HgMg3TeSe3 (Amm2)

HgMg3TeSe3 was built from HgZn3Te4 (Amm2; itself made from ZnTe by substitution) by replacing Zn by Mg, then replacing 75% of the Te by Se in an ordered pattern.

Method
We optimised the atoms and lattice with plane-wave r2SCAN in our DFT code, keeping the symmetry. We then ran the hybrid HSE06 (our DFT code) on the result. For comparison we relaxed it with PBEsol (VASP).

Computing times, on virtual CPUs of a shared AMD EPYC server
Method | k-points | One run
r2SCAN (our DFT code) | 5×3×3 | 58 s on 1 CPU
PBEsol (VASP) | 5×3×3 | not given
r2SCAN+SOC (VASP) | 5×3×3 | not given
TM (VASP) | 5×3×3 | not given
HSE06 (our DFT code) | 3×2×2 | 50 s on 1 CPU
One run is the wall time to compute the 8-atom cell from scratch, at fixed geometry with those k-points, plus any analysis of its bands, orbitals and charges, which differs between methods.

Spin-orbit coupling is left out of the properties listed below, though the crystal holds Hg and Te.

Structure
{"space_group": "Amm2 (No. 38)", "abc_angstrom": [4.352, 8.697, 12.114], "angles": [90, 90, 90], "sites": [["Mg", "4d", 0, 0.233, 0.006], ["Mg", "2b", 0.5, 0, 0.7503], ["Se", "4e", 0.5, 0.2585, 0.1202], ["Se", "2a", 0, 0, 0.8728], ["Te", "2a", 0, 0, 0.3829], ["Hg", "2b", 0.5, 0, 0.2416]]}

Properties
Band gap (eV): r2SCAN gives 1.22, HSE06 gives 1.61, PBEsol gives 0.75
Formation energy (eV/atom): r2SCAN gives −1.075, PBEsol gives −0.878
Volume per atom (Å³): r2SCAN gives 28.66, PBEsol gives 28.34
Bulk modulus (GPa): PBEsol gives 45
Harmonic-mean electron mass (m_e): r2SCAN gives 0.147, PBEsol gives 0.109
Harmonic-mean hole mass (m_e): r2SCAN gives 0.32, PBEsol gives 0.24

In r2SCAN the gap is direct; the valence edge is mainly Te p. Local-orbital PBEsol in the program CP2K has no result, as it failed a test of convergence.

Stability
At 0 K, r2SCAN finds a vibration that is very soft or unstable.